Relaxed structures: La6Bi3PSe2

In La6Bi3PSe2, every Se atom was replaced by S or Te. Each began in the structure of La6Bi3PSe2, and the atoms and the lattice relaxed within its symmetry.

La6Bi3PSe2 (C2/m), relaxed in HSE12:
{"group": "C2/m", "cell": {"a": 19.577, "b": 4.486, "c": 8.989, "beta": 103.23}, "sites": [["Bi", "2a", 0, 0, 0], ["Bi", "4i", 0.1694, 0.5, 0.3336], ["La", "4i", 0.0013, 0.5, 0.7309], ["La", "4i", 0.1578, 0, 0.5862], ["La", "4i", 0.1683, 0, 0.0765], ["P", "2c", 0, 0, 0.5], ["Se", "4i", 0.1665, 0.5, 0.8342]]}

La6Bi3PS2 (C2/m), relaxed in PBEsol:
{"group": "C2/m", "cell": {"a": 19.182, "b": 4.38, "c": 8.808, "beta": 103.74}, "sites": [["Bi", "2a", 0, 0, 0], ["Bi", "4i", 0.1677, 0.5, 0.332], ["La", "4i", 0.005, 0.5, 0.7332], ["La", "4i", 0.1594, 0, 0.5955], ["La", "4i", 0.1721, 0, 0.0681], ["P", "2c", 0, 0, 0.5], ["S", "4i", 0.1669, 0.5, 0.8336]]}

La6Bi3PS2 (C2/m), relaxed in HSE06:
{"group": "C2/m", "cell": {"a": 19.376, "b": 4.433, "c": 8.895, "beta": 103.55}, "sites": [["Bi", "2a", 0, 0, 0], ["Bi", "4i", 0.1681, 0.5, 0.3322], ["La", "4i", 0.0041, 0.5, 0.7332], ["La", "4i", 0.1592, 0, 0.5929], ["La", "4i", 0.171, 0, 0.0705], ["P", "2c", 0, 0, 0.5], ["S", "4i", 0.1672, 0.5, 0.8344]]}

La6Bi3PS2 (C2/m), relaxed in HSE12:
{"group": "C2/m", "cell": {"a": 19.373, "b": 4.434, "c": 8.893, "beta": 103.5}, "sites": [["Bi", "2a", 0, 0, 0], ["Bi", "4i", 0.1681, 0.5, 0.3322], ["La", "4i", 0.004, 0.5, 0.7332], ["La", "4i", 0.1593, 0, 0.5925], ["La", "4i", 0.1709, 0, 0.0708], ["P", "2c", 0, 0, 0.5], ["S", "4i", 0.1672, 0.5, 0.8345]]}

La6Bi3PTe2 (C2/m), relaxed in PBEsol:
{"group": "C2/m", "cell": {"a": 19.711, "b": 4.523, "c": 9.076, "beta": 102.88}, "sites": [["Bi", "2a", 0, 0, 0], ["Bi", "4i", 0.1715, 0.5, 0.3366], ["La", "4i", 0.0022, 0.5, 0.2729], ["La", "4i", 0.1558, 0, 0.5779], ["La", "4i", 0.1655, 0, 0.0855], ["P", "2c", 0, 0, 0.5], ["Te", "4i", 0.1657, 0.5, 0.8342]]}

La6Bi3PTe2 (C2/m), relaxed in HSE06:
{"group": "C2/m", "cell": {"a": 19.934, "b": 4.57, "c": 9.178, "beta": 102.9}, "sites": [["Bi", "2a", 0, 0, 0], ["Bi", "4i", 0.1711, 0.5, 0.3366], ["La", "4i", 0.0023, 0.5, 0.2728], ["La", "4i", 0.1556, 0, 0.5765], ["La", "4i", 0.1643, 0, 0.0869], ["P", "2c", 0, 0, 0.5], ["Te", "4i", 0.166, 0.5, 0.8347]]}

La6Bi3PTe2 (C2/m), relaxed in HSE12:
{"group": "C2/m", "cell": {"a": 19.935, "b": 4.571, "c": 9.178, "beta": 102.9}, "sites": [["Bi", "2a", 0, 0, 0], ["Bi", "4i", 0.1711, 0.5, 0.3366], ["La", "4i", 0.0023, 0.5, 0.2728], ["La", "4i", 0.1556, 0, 0.5763], ["La", "4i", 0.1642, 0, 0.0871], ["P", "2c", 0, 0, 0.5], ["Te", "4i", 0.1661, 0.5, 0.8348]]}

La6Bi3PTe2 (C2/m), held on the lattice of La6Bi3PSe2, relaxed in r2SCAN:
{"group": "C2/m", "cell": {"a": 19.657, "b": 4.506, "c": 9.028, "beta": 103.24}, "sites": [["Bi", "2a", 0, 0, 0], ["Bi", "4i", 0.1715, 0.5, 0.3367], ["La", "4i", 0.0023, 0.5, 0.2718], ["La", "4i", 0.1562, 0, 0.5776], ["La", "4i", 0.1653, 0, 0.0862], ["P", "2c", 0, 0, 0.5], ["Te", "4i", 0.1659, 0.5, 0.8346]]}

La6Bi3PTe2 (C2/m), held on the lattice of La6Bi3PSe2, relaxed in PBEsol:
{"group": "C2/m", "cell": {"a": 19.372, "b": 4.436, "c": 8.895, "beta": 103.33}, "sites": [["Bi", "2a", 0, 0, 0], ["Bi", "4i", 0.1721, 0.5, 0.3373], ["La", "4i", 0.0024, 0.5, 0.2722], ["La", "4i", 0.1559, 0, 0.579], ["La", "4i", 0.1662, 0, 0.0853], ["P", "2c", 0, 0, 0.5], ["Te", "4i", 0.1655, 0.5, 0.8345]]}

La6Bi3PTe2 (C2/m), held on the lattice of La6Bi3PSe2, relaxed in HSE06:
{"group": "C2/m", "cell": {"a": 19.578, "b": 4.485, "c": 8.99, "beta": 103.26}, "sites": [["Bi", "2a", 0, 0, 0], ["Bi", "4i", 0.1717, 0.5, 0.3372], ["La", "4i", 0.0024, 0.5, 0.272], ["La", "4i", 0.1559, 0, 0.5779], ["La", "4i", 0.1652, 0, 0.0865], ["P", "2c", 0, 0, 0.5], ["Te", "4i", 0.1659, 0.5, 0.835]]}

La6Bi3PTe2 (C2/m), held on the lattice of La6Bi3PSe2, relaxed in HSE12:
{"group": "C2/m", "cell": {"a": 19.578, "b": 4.486, "c": 8.989, "beta": 103.24}, "sites": [["Bi", "2a", 0, 0, 0], ["Bi", "4i", 0.1717, 0.5, 0.3372], ["La", "4i", 0.0024, 0.5, 0.2719], ["La", "4i", 0.156, 0, 0.5777], ["La", "4i", 0.165, 0, 0.0867], ["P", "2c", 0, 0, 0.5], ["Te", "4i", 0.166, 0.5, 0.8351]]}
